Relaxed structures: La8As4Sb3P

A uniaxial stress strained La8As4Sb3P along [001]. Positive strain is tensile. The atoms and the rest of the lattice relaxed, so that the only stress is the imposed one.

La8As4Sb3P (I4/mmm), relaxed in SOGGA (VASP):
{"group": "I4/mmm", "cell": {"a": 8.765, "c": 12.411}, "sites": [["As", "8f", 0.25, 0.25, 0.25], ["La", "4d", 0, 0.5, 0.25], ["La", "4e", 0, 0, 0.2431], ["La", "8h", 0.2426, 0.2426, 0], ["P", "2a", 0, 0, 0], ["Sb", "2b", 0, 0, 0.5], ["Sb", "4c", 0, 0.5, 0]]}

La8As4Sb3P (I4/mmm), +1.5% uniaxial strain along [001], relaxed in r2SCAN (VASP):
{"group": "I4/mmm", "cell": {"a": 8.923, "c": 12.84}, "sites": [["As", "8f", 0.25, 0.25, 0.25], ["La", "4d", 0, 0.5, 0.25], ["La", "4e", 0, 0, 0.2443], ["La", "8h", 0.2429, 0.2429, 0], ["P", "2a", 0, 0, 0], ["Sb", "2b", 0, 0, 0.5], ["Sb", "4c", 0, 0.5, 0]]}

La8As4Sb3P (I4/mmm), +1.5% uniaxial strain along [001], relaxed in PBEsol (GPAW):
{"group": "I4/mmm", "cell": {"a": 8.789, "c": 12.65}, "sites": [["As", "8f", 0.25, 0.25, 0.25], ["La", "4d", 0, 0.5, 0.25], ["La", "4e", 0, 0, 0.2437], ["La", "8h", 0.2426, 0.2426, 0], ["P", "2a", 0, 0, 0], ["Sb", "2b", 0, 0, 0.5], ["Sb", "4c", 0, 0.5, 0]]}

La8As4Sb3P (I4/mmm), +1.5% uniaxial strain along [001], relaxed in SOGGA (VASP):
{"group": "I4/mmm", "cell": {"a": 8.752, "c": 12.597}, "sites": [["As", "8f", 0.25, 0.25, 0.25], ["La", "4d", 0, 0.5, 0.25], ["La", "4e", 0, 0, 0.2434], ["La", "8h", 0.2424, 0.2424, 0], ["P", "2a", 0, 0, 0], ["Sb", "2b", 0, 0, 0.5], ["Sb", "4c", 0, 0.5, 0]]}

La8As4Sb3P (I4/mmm), +3% uniaxial strain along [001], relaxed in r2SCAN (VASP):
{"group": "I4/mmm", "cell": {"a": 8.906, "c": 13.029}, "sites": [["As", "8f", 0.25, 0.25, 0.25], ["La", "4d", 0, 0.5, 0.25], ["La", "4e", 0, 0, 0.2449], ["La", "8h", 0.2427, 0.2427, 0], ["P", "2a", 0, 0, 0], ["Sb", "2b", 0, 0, 0.5], ["Sb", "4c", 0, 0.5, 0]]}

La8As4Sb3P (I4/mmm), +3% uniaxial strain along [001], relaxed in PBEsol (GPAW):
{"group": "I4/mmm", "cell": {"a": 8.777, "c": 12.837}, "sites": [["As", "8f", 0.25, 0.25, 0.25], ["La", "4d", 0, 0.5, 0.25], ["La", "4e", 0, 0, 0.2441], ["La", "8h", 0.2425, 0.2425, 0], ["P", "2a", 0, 0, 0], ["Sb", "2b", 0, 0, 0.5], ["Sb", "4c", 0, 0.5, 0]]}

La8As4Sb3P (I4/mmm), +3% uniaxial strain along [001], relaxed in SOGGA (VASP):
{"group": "I4/mmm", "cell": {"a": 8.739, "c": 12.783}, "sites": [["As", "8f", 0.25, 0.25, 0.25], ["La", "4d", 0, 0.5, 0.25], ["La", "4e", 0, 0, 0.2438], ["La", "8h", 0.2423, 0.2423, 0], ["P", "2a", 0, 0, 0], ["Sb", "2b", 0, 0, 0.5], ["Sb", "4c", 0, 0.5, 0]]}

La8As4Sb3P (I4/mmm), +4.5% uniaxial strain along [001], relaxed in r2SCAN (VASP):
{"group": "I4/mmm", "cell": {"a": 8.89, "c": 13.219}, "sites": [["As", "8f", 0.25, 0.25, 0.25], ["La", "4d", 0, 0.5, 0.25], ["La", "4e", 0, 0, 0.2456], ["La", "8h", 0.2424, 0.2424, 0], ["P", "2a", 0, 0, 0], ["Sb", "2b", 0, 0, 0.5], ["Sb", "4c", 0, 0.5, 0]]}

La8As4Sb3P (I4/mmm), +4.5% uniaxial strain along [001], relaxed in PBEsol (GPAW):
{"group": "I4/mmm", "cell": {"a": 8.764, "c": 13.024}, "sites": [["As", "8f", 0.25, 0.25, 0.25], ["La", "4d", 0, 0.5, 0.25], ["La", "4e", 0, 0, 0.2445], ["La", "8h", 0.2424, 0.2424, 0], ["P", "2a", 0, 0, 0], ["Sb", "2b", 0, 0, 0.5], ["Sb", "4c", 0, 0.5, 0]]}

La8As4Sb3P (I4/mmm), +4.5% uniaxial strain along [001], relaxed in SOGGA (VASP):
{"group": "I4/mmm", "cell": {"a": 8.727, "c": 12.969}, "sites": [["As", "8f", 0.25, 0.25, 0.25], ["La", "4d", 0, 0.5, 0.25], ["La", "4e", 0, 0, 0.2442], ["La", "8h", 0.2421, 0.2421, 0], ["P", "2a", 0, 0, 0], ["Sb", "2b", 0, 0, 0.5], ["Sb", "4c", 0, 0.5, 0]]}

La8As4Sb3P (I4/mmm), +4.5% uniaxial strain along [001], other dimensions held, relaxed in r2SCAN (VASP):
{"group": "I4/mmm", "cell": {"a": 8.94, "c": 13.219}, "sites": [["As", "8f", 0.25, 0.25, 0.25], ["La", "4d", 0, 0.5, 0.25], ["La", "4e", 0, 0, 0.2454], ["La", "8h", 0.2425, 0.2425, 0], ["P", "2a", 0, 0, 0], ["Sb", "2b", 0, 0, 0.5], ["Sb", "4c", 0, 0.5, 0]]}

La8As4Sb3P (I4/mmm), +4.5% uniaxial strain along [001], other dimensions held, relaxed in PBEsol (GPAW):
{"group": "I4/mmm", "cell": {"a": 8.803, "c": 13.024}, "sites": [["As", "8f", 0.25, 0.25, 0.25], ["La", "4d", 0, 0.5, 0.25], ["La", "4e", 0, 0, 0.2445], ["La", "8h", 0.2424, 0.2424, 0], ["P", "2a", 0, 0, 0], ["Sb", "2b", 0, 0, 0.5], ["Sb", "4c", 0, 0.5, 0]]}

La8As4Sb3P (I4/mmm), +4.5% uniaxial strain along [001], other dimensions held, relaxed in SOGGA (VASP):
{"group": "I4/mmm", "cell": {"a": 8.765, "c": 12.969}, "sites": [["As", "8f", 0.25, 0.25, 0.25], ["La", "4d", 0, 0.5, 0.25], ["La", "4e", 0, 0, 0.2442], ["La", "8h", 0.2422, 0.2422, 0], ["P", "2a", 0, 0, 0], ["Sb", "2b", 0, 0, 0.5], ["Sb", "4c", 0, 0.5, 0]]}
